Relaxed structures: TiMnFe4

In TiMnFe4, one Ti atom in 4 was replaced by Sc or Nb. All runs used one cell of 24 atoms, in which the atoms and the lattice relaxed.

TiMnFe4 (F-43m), spin-polarized, relaxed in r2SCAN+rVV10 (doubtful):
{"group": "F-43m", "cell": {"a": 6.738}, "sites": [["Fe", "16e", 0.1244, 0.1244, 0.3756], ["Mn", "4d", 0.25, 0.25, 0.75], ["Ti", "4a", 0, 0, 0]]}

Sc substituting for Ti in TiMnFe4 (F-43m), 1 in 4, spin-polarized, relaxed in r2SCAN (doubtful):
{"group": "P-43m", "cell": {"a": 6.78}, "sites": [["Fe", "4e", 0.3762, 0.3762, 0.3762], ["Fe", "12i", 0.1258, 0.1258, 0.3778], ["Mn", "4e", 0.2512, 0.2512, 0.7488], ["Sc", "1a", 0, 0, 0], ["Ti", "3c", 0, 0.5, 0.5]]}

Sc substituting for Ti in TiMnFe4 (F-43m), 1 in 4, spin-polarized, relaxed in PBEsol:
{"group": "P-43m", "cell": {"a": 6.618}, "sites": [["Fe", "4e", 0.376, 0.376, 0.376], ["Fe", "12i", 0.126, 0.126, 0.3782], ["Mn", "4e", 0.252, 0.252, 0.748], ["Sc", "1a", 0, 0, 0], ["Ti", "3c", 0, 0.5, 0.5]]}

Sc substituting for Ti in TiMnFe4 (F-43m), 1 in 4, spin-polarized, relaxed in r2SCAN+rVV10 (doubtful):
{"group": "P-43m", "cell": {"a": 6.755}, "sites": [["Fe", "4e", 0.3762, 0.3762, 0.3762], ["Fe", "12i", 0.1258, 0.1258, 0.3778], ["Mn", "4e", 0.2512, 0.2512, 0.7488], ["Sc", "1a", 0, 0, 0], ["Ti", "3c", 0, 0.5, 0.5]]}

Nb substituting for Ti in TiMnFe4 (F-43m), 1 in 4, spin-polarized, relaxed in r2SCAN (doubtful):
{"group": "P-43m", "cell": {"a": 6.78}, "sites": [["Fe", "4e", 0.3757, 0.3757, 0.3757], ["Fe", "12i", 0.1246, 0.1246, 0.3762], ["Mn", "4e", 0.2508, 0.2508, 0.7492], ["Nb", "1a", 0, 0, 0], ["Ti", "3c", 0, 0.5, 0.5]]}

Nb substituting for Ti in TiMnFe4 (F-43m), 1 in 4, spin-polarized, relaxed in PBEsol:
{"group": "P-43m", "cell": {"a": 6.608}, "sites": [["Fe", "4e", 0.3756, 0.3756, 0.3756], ["Fe", "12i", 0.125, 0.125, 0.3763], ["Mn", "4e", 0.251, 0.251, 0.749], ["Nb", "1a", 0, 0, 0], ["Ti", "3c", 0, 0.5, 0.5]]}

Nb substituting for Ti in TiMnFe4 (F-43m), 1 in 4, spin-polarized, relaxed in r2SCAN+rVV10 (doubtful):
{"group": "P-43m", "cell": {"a": 6.755}, "sites": [["Fe", "4e", 0.3757, 0.3757, 0.3757], ["Fe", "12i", 0.1247, 0.1247, 0.3762], ["Mn", "4e", 0.2508, 0.2508, 0.7492], ["Nb", "1a", 0, 0, 0], ["Ti", "3c", 0, 0.5, 0.5]]}
